Relaxed structures: Mg4Pd5Bi4

The amount of In in Mg4Pd5Bi4 was varied, by putting it in place of one Mg atom (13-fold site) in cells of 52 and 13 atoms. In each cell the atoms and the lattice relaxed.

Mg4Pd5Bi4 (R3m), relaxed in PBEsol:
{"group": "R3m", "cell": {"a": 4.592, "c": 44.626}, "sites": [["Bi", "3a", 0, 0, 0.1294], ["Bi", "3a", 0, 0, 0.3755], ["Bi", "3a", 0, 0, 0.6267], ["Bi", "3a", 0, 0, 0.8774], ["Mg", "3a", 0, 0, 0.0003], ["Mg", "3a", 0, 0, 0.2531], ["Mg", "3a", 0, 0, 0.5036], ["Mg", "3a", 0, 0, 0.7544], ["Pd", "3a", 0, 0, 0.0659], ["Pd", "3a", 0, 0, 0.1914], ["Pd", "3a", 0, 0, 0.4391], ["Pd", "3a", 0, 0, 0.6893], ["Pd", "3a", 0, 0, 0.9397]]}

Mg4Pd5Bi4 (R3m), relaxed in HSE06:
{"group": "R3m", "cell": {"a": 4.612, "c": 44.789}, "sites": [["Bi", "3a", 0, 0, 0.1227], ["Bi", "3a", 0, 0, 0.3734], ["Bi", "3a", 0, 0, 0.6243], ["Bi", "3a", 0, 0, 0.8706], ["Mg", "3a", 0, 0, 0.0001], ["Mg", "3a", 0, 0, 0.2453], ["Mg", "3a", 0, 0, 0.4962], ["Mg", "3a", 0, 0, 0.747], ["Pd", "3a", 0, 0, 0.0604], ["Pd", "3a", 0, 0, 0.3109], ["Pd", "3a", 0, 0, 0.5605], ["Pd", "3a", 0, 0, 0.8087], ["Pd", "3a", 0, 0, 0.9343]]}

Mg4Pd5Bi4 (R3m), relaxed in HISS:
{"group": "R3m", "cell": {"a": 4.605, "c": 44.698}, "sites": [["Bi", "3a", 0, 0, 0.1227], ["Bi", "3a", 0, 0, 0.3734], ["Bi", "3a", 0, 0, 0.6242], ["Bi", "3a", 0, 0, 0.8708], ["Mg", "3a", 0, 0, 0.0001], ["Mg", "3a", 0, 0, 0.2452], ["Mg", "3a", 0, 0, 0.4961], ["Mg", "3a", 0, 0, 0.747], ["Pd", "3a", 0, 0, 0.0604], ["Pd", "3a", 0, 0, 0.3108], ["Pd", "3a", 0, 0, 0.5604], ["Pd", "3a", 0, 0, 0.8088], ["Pd", "3a", 0, 0, 0.9344]]}

In substituting for Mg (13-fold site) in Mg4Pd5Bi4 (R3m), 6.25% In, relaxed in r2SCAN:
{"group": "R3m", "cell": {"a": 9.238, "c": 44.956}, "sites": [["Bi", "3a", 0, 0, 0.1247], ["Bi", "3a", 0, 0, 0.3703], ["Bi", "3a", 0, 0, 0.6226], ["Bi", "3a", 0, 0, 0.8732], ["Bi", "9b", 0.0002, 0.5001, 0.8738], ["Bi", "9b", 0.0056, 0.5028, 0.1253], ["Bi", "9b", 0.1671, 0.3342, 0.9558], ["Bi", "9b", 0.1702, 0.3404, 0.7031], ["In", "3a", 0, 0, 0.7453], ["Mg", "3a", 0, 0, 0.2471], ["Mg", "3a", 0, 0, 0.5005], ["Mg", "3a", 0, 0, 0.9946], ["Mg", "9b", 0.0011, 0.5006, 0.5001], ["Mg", "9b", 0.1669, 0.3338, 0.0791], ["Mg", "9b", 0.1669, 0.3339, 0.5802], ["Mg", "9b", 0.167, 0.334, 0.3294], ["Pd", "3a", 0, 0, 0.0615], ["Pd", "3a", 0, 0, 0.3088], ["Pd", "3a", 0, 0, 0.4329], ["Pd", "3a", 0, 0, 0.5605], ["Pd", "3a", 0, 0, 0.8104], ["Pd", "9b", 0.0004, 0.5002, 0.4341], ["Pd", "9b", 0.0004, 0.5002, 0.5603], ["Pd", "9b", 0.0006, 0.5003, 0.3083], ["Pd", "9b", 0.0025, 0.5013, 0.8116], ["Pd", "9b", 0.1674, 0.3347, 0.3939]]}

In substituting for Mg (13-fold site) in Mg4Pd5Bi4 (R3m), 6.25% In, relaxed in PBEsol:
{"group": "R3m", "cell": {"a": 9.195, "c": 44.679}, "sites": [["Bi", "3a", 0, 0, 0.1249], ["Bi", "3a", 0, 0, 0.3704], ["Bi", "3a", 0, 0, 0.6225], ["Bi", "3a", 0, 0, 0.8731], ["Bi", "9b", 0.0002, 0.5001, 0.8736], ["Bi", "9b", 0.0048, 0.5024, 0.1254], ["Bi", "9b", 0.1671, 0.3343, 0.9559], ["Bi", "9b", 0.1701, 0.3402, 0.7032], ["In", "3a", 0, 0, 0.7453], ["Mg", "3a", 0, 0, 0.247], ["Mg", "3a", 0, 0, 0.5002], ["Mg", "3a", 0, 0, 0.9948], ["Mg", "9b", 0.001, 0.5005, 0.4998], ["Mg", "9b", 0.1669, 0.3339, 0.5801], ["Mg", "9b", 0.1669, 0.3339, 0.0793], ["Mg", "9b", 0.167, 0.334, 0.3296], ["Pd", "3a", 0, 0, 0.0617], ["Pd", "3a", 0, 0, 0.3088], ["Pd", "3a", 0, 0, 0.4333], ["Pd", "3a", 0, 0, 0.5604], ["Pd", "3a", 0, 0, 0.8102], ["Pd", "9b", 0.0003, 0.5002, 0.5603], ["Pd", "9b", 0.0004, 0.5002, 0.4341], ["Pd", "9b", 0.0007, 0.5003, 0.3083], ["Pd", "9b", 0.0023, 0.5011, 0.8111], ["Pd", "9b", 0.1674, 0.3347, 0.3942]]}

In substituting for Mg (13-fold site) in Mg4Pd5Bi4 (R3m), 25% In, relaxed in r2SCAN:
13
Lattice="-2.3103 4.0015 0 2.3103 4.0015 0 -2.3103 -1.3338 -15.1582" pbc="T T T"
Pd -2.31 4.001 -14.205
Bi -2.31 1.334 -13.369
Pd 0 2.668 -12.117
In -2.31 4.001 -11.204
Pd -2.31 1.334 -10.313
Bi 0 2.668 -9.16
Mg 0 5.335 -7.333
Pd 0 2.668 -6.407
Bi -2.31 4.001 -5.557
Mg 0 2.668 -3.642
Pd -2.31 4.001 -2.763
Bi 0 5.335 -1.845
Mg -2.31 4.001 -0.052

In substituting for Mg (13-fold site) in Mg4Pd5Bi4 (R3m), 25% In, relaxed in PBEsol:
13
Lattice="-2.3038 3.9904 0 2.3038 3.9904 0 -2.3038 -1.3301 -14.9895" pbc="T T T"
Pd -2.304 3.99 -14.006
Bi -2.304 1.33 -13.225
Pd 0 2.66 -12.001
In -2.304 3.99 -11.077
Pd -2.304 1.33 -10.232
Bi 0 2.66 -9.076
Mg 0 5.32 -7.269
Pd 0 2.66 -6.338
Bi -2.304 3.99 -5.501
Mg 0 2.66 -3.591
Pd -2.304 3.99 -2.722
Bi 0 5.32 -1.813
Mg -2.304 3.99 -0.026

In substituting for Mg (13-fold site) in Mg4Pd5Bi4 (R3m), 25% In, relaxed in HSE06:
13
Lattice="-2.3087 3.9988 0 2.3087 3.9988 0 -2.3087 -1.3329 -15.1191" pbc="T T T"
Pd -2.309 3.999 -14.155
Bi -2.309 1.333 -13.318
Pd 0 2.666 -12.104
In -2.309 3.999 -11.167
Pd -2.309 1.333 -10.279
Bi 0 2.666 -9.152
Mg 0 5.332 -7.304
Pd 0 2.666 -6.396
Bi -2.309 3.999 -5.55
Mg 0 2.666 -3.634
Pd -2.309 3.999 -2.761
Bi 0 5.332 -1.833
Mg -2.309 3.999 -0.06

In substituting for Mg (13-fold site) in Mg4Pd5Bi4 (R3m), 25% In, relaxed in HISS:
13
Lattice="-2.3033 3.9895 0 2.3033 3.9895 0 -2.3033 -1.3298 -15.0908" pbc="T T T"
Pd -2.303 3.989 -14.118
Bi -2.303 1.33 -13.283
Pd 0 2.66 -12.083
In -2.303 3.989 -11.144
Pd -2.303 1.33 -10.263
Bi 0 2.66 -9.146
Mg 0 5.319 -7.283
Pd 0 2.66 -6.391
Bi -2.303 3.989 -5.542
Mg 0 2.66 -3.63
Pd -2.303 3.989 -2.758
Bi 0 5.319 -1.824
Mg -2.303 3.989 -0.066
